Crystal record: Pt4SSe5Te2 (Cm)

The starting structure is that of PtSe2 (P-3m1), with 1/8 of the Se replaced by S and 1/4 of the Se replaced by Te in one ordered arrangement.

Method
Our DFT code relaxed the cell in r2SCAN+rVV10, with our DFT code's soft PAW datasets, plane waves to 500 eV, Gaussian smearing of 0.1 eV. That geometry also served for the hybrid HSE06 (our DFT code) and LDA (GPAW). A copy was also relaxed with rVV10 (our DFT code).

Computing times, on virtual CPUs of a shared AMD EPYC server
Method | k-points | One run
r2SCAN+rVV10 (our DFT code) | 8×5×8 | 90 s on 6 CPUs
r2SCAN+rVV10 (VASP) | 8×5×8 | not given
rVV10 (our DFT code) | 8×5×8 | 2.4 min on 6 CPUs
LDA (GPAW) | 8×5×8 | not given
r2SCAN (VASP) | 8×5×8 | not given
TM (VASP) | 8×5×8 | not given
HSE06 (our DFT code) | 8×5×8 | 2.1 min on 16 CPUs
One run is the wall time to compute the 12-atom cell from scratch, at fixed geometry with those k-points, plus any analysis of its bands, orbitals and charges, which differs between methods.

The formation energy's elemental references include the S8 molecule. HSE06 tends to make a metal's bands too wide and its moments too large, so a GGA is often nearer to measurement. The density of states is a broadened average over interpolated bands, and can be 20% or more from the value at the Fermi level itself.

Structure
The crystal is monoclinic (Cm). Its primitive cell in extended XYZ format, in Å:
12
Lattice="0 -3.7956 0 -1.7719 0 6.3196 -9.1403 1.8978 -5.8905" pbc="T T T"
S -5.065 0 3.185
Se -4.034 -1.898 0.044
Se -1.908 0 1.73
Se -8.163 0 -4.497
Se -6.728 0 0.438
Se -5.929 -1.898 -2.745
Te -2.867 -1.898 4.865
Te -8.992 -1.898 -1.313
Pt -0.037 0 0.036
Pt -0.902 -1.898 3.085
Pt -5.853 -1.898 1.846
Pt -4.969 0 -1.369

Properties
Property | r2SCAN+rVV10 | rVV10 | HSE06 | LDA
Formation energy (eV/atom) | −0.423 | −0.347 | n/a | n/a
Density of states within 0.4 eV of E_F (states/eV per atom) | 0.29 | 0.35 | 0.21 | 0.34